Relaxed structures: BAlSb2

A uniaxial stress strained BAlSb2 along [110]. Positive strain is tensile. Indices refer to the conventional cell of the ordered crystal (P-4m2). On the cubic axes of the simpler crystal in which Al and B aren't told apart, [110] is of the type <100>. The atoms and the rest of the lattice relaxed, so that the only stress is the imposed one.

BAlSb2 (P-4m2), -1.2% uniaxial strain along [110], relaxed in PBE (VASP):
{"group": "C222", "cell": {"a": 5.631, "b": 5.726, "c": 5.942}, "sites": [["Al", "2a", 0, 0, 0], ["B", "2c", 0, 0.5, 0.5], ["Sb", "4k", 0.25, 0.25, 0.7135]]}

BAlSb2 (P-4m2), +1.2% uniaxial strain along [110], relaxed in PBE (VASP):
{"group": "C222", "cell": {"a": 5.673, "b": 5.768, "c": 5.912}, "sites": [["Al", "2a", 0, 0, 0], ["B", "2c", 0, 0.5, 0.5], ["Sb", "4k", 0.25, 0.25, 0.2863]]}

BAlSb2 (P-4m2), +2.4% uniaxial strain along [110], relaxed in PBE (VASP):
{"group": "C222", "cell": {"a": 5.65, "b": 5.836, "c": 5.897}, "sites": [["Al", "2a", 0, 0, 0], ["B", "2c", 0, 0.5, 0.5], ["Sb", "4k", 0.25, 0.25, 0.2862]]}

BAlSb2 (P-4m2), +2.4% uniaxial strain along [110], other dimensions held, relaxed in PBE (VASP):
{"group": "C222", "cell": {"a": 5.699, "b": 5.836, "c": 5.927}, "sites": [["Al", "2a", 0, 0, 0], ["B", "2c", 0, 0.5, 0.5], ["Sb", "4k", 0.25, 0.25, 0.286]]}
